Relaxed structures: Ni2MnFe

The Mn and Fe atoms of Ni2MnFe were arranged in different patterns on the sites that they share. All patterns used one cell of 12 atoms with 6 of these sites, and the atoms and the lattice relaxed.

Ni2MnFe (Pmmm), spin-polarized, relaxed in PBEsol (doubtful):
{"group": "Pmmm", "cell": {"a": 3.499, "b": 3.546, "c": 10.529}, "sites": [["Fe", "1a", 0, 0, 0], ["Fe", "2s", 0.5, 0, 0.1618], ["Mn", "1d", 0.5, 0, 0.5], ["Mn", "2q", 0, 0, 0.3353], ["Ni", "1f", 0.5, 0.5, 0], ["Ni", "1g", 0, 0.5, 0.5], ["Ni", "2r", 0, 0.5, 0.1662], ["Ni", "2t", 0.5, 0.5, 0.3332]]}

Ni2MnFe (Pmm2), spin-polarized, relaxed in PBEsol:
{"group": "Pmm2", "cell": {"a": 3.468, "b": 3.547, "c": 10.406}, "sites": [["Fe", "1a", 0, 0, 0.6641], ["Fe", "1c", 0.5, 0, 0.168], ["Fe", "1c", 0.5, 0, 0.8288], ["Mn", "1a", 0, 0, 0.3334], ["Mn", "1a", 0, 0, 0.9992], ["Mn", "1c", 0.5, 0, 0.4957], ["Ni", "1b", 0, 0.5, 0.1682], ["Ni", "1b", 0, 0.5, 0.4969], ["Ni", "1b", 0, 0.5, 0.8297], ["Ni", "1d", 0.5, 0.5, 0.3331], ["Ni", "1d", 0.5, 0.5, 0.6623], ["Ni", "1d", 0.5, 0.5, 0.9993]]}
